Relaxed structures: ScBi2AlO6

In ScBi2AlO6, one Bi atom in 8 was replaced by Si, Cd or Pb. All runs used one cell of 40 atoms, in which the atoms and the lattice relaxed.

ScBi2AlO6 (P21/c), relaxed in r2SCAN:
{"group": "P2_1/c", "cell": {"a": 5.446, "b": 5.612, "c": 9.507, "beta": 124.84}, "sites": [["Al", "2d", 0.5, 0, 0.5], ["Bi", "4e", 0.2433, 0.0429, 0.7508], ["O", "4e", 0.1677, 0.1924, 0.4555], ["O", "4e", 0.2693, 0.7127, 0.456], ["O", "4e", 0.3513, 0.0239, 0.2616], ["Sc", "2a", 0, 0, 0]]}

Si substituting for Bi in ScBi2AlO6 (P21/c), 1 in 8, spin-polarized, relaxed in r2SCAN:
40
Lattice="5.5224 5.6875 -0.0473 -5.492 5.6569 0.132 -5.6294 0.0429 7.9432" pbc="T T T"
Al -2.64 2.874 0.149
O -1.603 4.496 0.2
O -1.381 7.336 0.454
O -1.557 9.983 0.509
O -1 1.872 0.647
O -3.023 3.246 1.946
Si -0.06 1.823 2.021
Bi -2.573 5.45 1.951
Bi 2.746 5.352 1.972
Bi -0.022 8.117 1.959
O 0.164 5.885 2.119
O -5.163 5.84 2.201
O -4.169 8.294 2.194
O -0.937 1.819 3.428
O -1.289 7.427 3.623
O -1.65 4.744 3.842
Sc -2.713 2.822 3.906
O -7.068 4.649 3.882
Sc -2.976 8.537 3.943
Al -0.064 5.741 4.01
Al -5.516 5.644 4.163
O -4.197 1.421 4.273
O -4.316 4.257 4.418
O -4.368 10.024 4.546
O -4.074 6.902 4.551
Bi -2.84 5.353 5.78
Bi -5.438 2.559 5.896
O -2.251 3.063 5.927
O -0.527 6.024 5.857
O -5.968 5.958 5.969
Bi -8.376 5.285 6.102
Bi -5.275 8.196 6.091
O -2.495 8.673 6.126
O -4.058 1.454 7.363
O -4.19 4.13 7.489
O -4.258 9.907 7.623
Al -2.835 2.848 7.653
O -4.072 7.221 7.861
Sc -5.501 5.568 7.952
Sc -5.602 11.308 7.954

Si substituting for Bi in ScBi2AlO6 (P21/c), 1 in 8, spin-polarized, relaxed in PBEsol:
40
Lattice="5.429 5.608 0.0186 -5.4682 5.646 0.0877 -5.4922 0.0926 7.8409" pbc="T T T"
Al -2.642 2.872 0.114
O -1.691 4.527 0.138
O -1.373 7.302 0.433
O 3.773 4.273 0.491
O -0.899 1.935 0.607
O -3.005 3.253 1.915
Bi -2.515 5.526 1.943
Bi 0.002 8.12 1.929
Si 0.073 1.863 1.967
Bi 2.639 5.475 2.009
O -3.918 8.23 2.011
O -5.096 5.839 2.141
O 0.031 5.813 2.113
O -0.8 1.956 3.383
O -1.182 7.416 3.712
O -7.02 4.665 3.751
Sc -2.664 2.834 3.853
O -1.668 4.733 3.863
Sc -2.887 8.512 3.945
Al -0.066 5.701 4.017
Al -5.438 5.62 4.061
O -4.006 1.313 4.166
O -4.31 4.177 4.352
O -3.978 6.839 4.422
O -4.411 9.879 4.493
Bi -5.43 2.62 5.836
Bi -2.82 5.366 5.755
O -5.937 5.934 5.848
O -2.194 3.041 5.918
O -0.518 5.924 5.872
Bi -5.345 8.278 5.945
Bi -8.267 5.407 5.998
O -2.376 8.589 6.074
O -4.217 4.076 7.373
O -9.379 6.991 7.431
O -4.31 9.732 7.541
Al -2.836 2.848 7.721
Sc -5.413 5.611 7.838
O -3.902 7.096 7.888
Sc -5.555 11.229 7.901

Cd substituting for Bi in ScBi2AlO6 (P21/c), 1 in 8, relaxed in r2SCAN:
40
Lattice="5.4093 5.5832 0.009 -5.4349 5.6079 0.0004 -5.4103 0.019 7.7724" pbc="T T T"
Sc -0.015 0.062 0.013
Al -2.698 2.804 0.02
Al 2.69 2.796 0.011
Sc -0.007 5.519 0.033
O -1.768 4.448 0.309
O -1.136 7.326 0.326
O -1.159 1.751 0.408
O 3.706 4.417 0.366
O -3.209 8.251 1.847
O -3.235 2.682 1.854
Cd -0.01 2.986 1.945
Bi -2.683 5.877 1.943
Bi 2.736 5.853 1.934
Bi -0.058 8.661 1.946
O -4.914 5.449 2.036
O 0.469 5.35 2.054
O -0.994 1.628 3.508
O -1.593 10.143 3.538
O -1.615 4.586 3.602
O -1.006 7.231 3.563
Sc -2.648 2.801 3.855
Al -5.437 5.636 3.878
Al -0.004 5.566 3.892
Sc -2.774 8.419 3.859
O -3.857 1.097 4.224
O -4.419 3.992 4.22
O -3.861 6.672 4.22
O -4.41 9.621 4.337
O -5.905 5.736 5.738
Bi -5.384 2.567 5.757
Bi -2.76 5.342 5.808
O -0.492 5.766 5.762
O -2.19 2.949 5.922
Bi -8.187 5.348 5.852
Bi -5.389 8.138 5.886
O -2.235 8.53 5.925
O -4.242 3.892 7.359
O -9.136 6.808 7.434
O -4.315 9.479 7.443
O -3.729 6.792 7.458

Cd substituting for Bi in ScBi2AlO6 (P21/c), 1 in 8, relaxed in PBEsol:
40
Lattice="5.3956 5.5728 0.0068 -5.4222 5.5986 0.0043 -5.4015 0.0206 7.7532" pbc="T T T"
Sc -0.016 0.06 0.014
Al -2.695 2.801 0.021
Al 2.687 2.791 0.007
Sc -0.008 5.507 0.033
O -1.769 4.452 0.296
O -1.138 7.302 0.336
O -1.146 1.755 0.404
O 3.707 4.407 0.364
O -3.205 8.242 1.847
O -3.224 2.678 1.854
Cd -0.005 2.971 1.942
Bi -2.662 5.877 1.941
Bi 2.723 5.854 1.934
Bi -0.068 8.663 1.94
O 0.455 5.32 2.045
O -4.907 5.444 2.03
O -0.995 1.631 3.496
O -1.018 7.216 3.543
O -1.591 10.119 3.53
O -1.624 4.582 3.606
Sc -2.646 2.799 3.847
Al -5.424 5.625 3.871
Al -0.008 5.556 3.883
Sc -2.767 8.405 3.852
O -3.847 1.098 4.201
O -4.399 3.989 4.211
O -3.858 6.674 4.22
O -4.392 9.606 4.338
O -5.892 5.724 5.73
Bi -5.368 2.553 5.757
Bi -8.177 5.327 5.844
Bi -2.763 5.32 5.793
O -0.486 5.759 5.751
O -2.191 2.94 5.901
Bi -5.37 8.109 5.867
O -2.24 8.515 5.906
O -4.231 3.898 7.331
O -9.132 6.806 7.41
O -3.733 6.781 7.443
O -4.312 9.47 7.428

Pb substituting for Bi in ScBi2AlO6 (P21/c), 1 in 8, spin-polarized, relaxed in r2SCAN:
40
Lattice="5.4473 5.5998 0.0039 -5.4545 5.6068 0.0001 -5.4426 0.0062 7.8059" pbc="T T T"
Al -2.737 2.812 0.008
Sc -5.443 5.613 0.001
O -1.743 4.437 0.314
O 3.742 4.421 0.347
O -1.164 7.324 0.347
O -1.17 1.735 0.352
O -3.224 2.686 1.861
Bi 2.755 5.82 1.934
O -3.196 8.3 1.856
Pb -0.019 2.993 1.961
O -4.959 5.467 2.042
Bi -2.669 5.834 1.959
Bi -0.046 8.651 1.961
O 0.471 5.421 2.052
O -1.017 1.605 3.575
O -1.587 4.548 3.59
O -1.023 7.213 3.556
O -1.57 10.132 3.555
Sc -2.72 2.805 3.889
Al -5.442 5.601 3.903
Al -0.002 5.594 3.919
Sc -2.731 8.406 3.913
O -3.893 1.096 4.249
O -4.425 3.994 4.241
O -3.886 6.689 4.243
O -4.416 9.624 4.305
Bi -5.393 2.568 5.837
O -5.931 5.727 5.761
O -0.488 5.75 5.78
O -2.215 2.952 5.939
Bi -8.214 5.355 5.866
Bi -2.762 5.356 5.86
Bi -5.403 8.168 5.856
O -2.247 8.541 5.951
O -4.26 3.908 7.413
O -9.207 6.827 7.448
O -3.739 6.796 7.49
O -4.304 9.492 7.46
Al -2.717 2.807 7.795
Sc -5.451 5.587 7.804

Pb substituting for Bi in ScBi2AlO6 (P21/c), 1 in 8, spin-polarized, relaxed in PBEsol:
40
Lattice="5.433 5.5955 0.003 -5.4373 5.5997 0.0031 -5.4296 0.0063 7.7805" pbc="T T T"
Sc 0.005 0.007 0.001
Al -2.727 2.806 0.006
Sc -0.003 5.571 0.003
O -1.17 1.718 0.346
O -1.733 4.434 0.307
O -1.149 7.316 0.339
O 3.745 4.412 0.35
O -3.209 2.678 1.859
Bi 2.754 5.842 1.936
Bi -2.665 5.851 1.949
O -3.171 8.28 1.856
Pb -0.027 3.011 1.954
O 0.462 5.437 2.044
O -4.943 5.46 2.033
Bi -0.055 8.656 1.951
O -1.562 10.114 3.543
O -1.03 1.595 3.559
O -1.589 4.545 3.591
O -1.021 7.215 3.557
Sc -2.71 2.803 3.878
Al -5.429 5.594 3.892
Al -0.001 5.591 3.905
Sc -2.725 8.402 3.899
O -3.876 1.098 4.236
O -4.404 3.992 4.236
O -3.873 6.686 4.231
O -4.394 9.613 4.288
O -5.912 5.723 5.75
Bi -5.381 2.548 5.814
Bi -2.759 5.335 5.83
O -0.479 5.746 5.764
Bi -5.383 8.138 5.848
O -2.215 2.946 5.917
Bi -8.197 5.335 5.855
O -2.241 8.532 5.926
O -4.25 3.907 7.394
O -9.18 6.809 7.436
O -4.293 9.485 7.436
O -3.742 6.792 7.455
Al -2.709 2.807 7.77
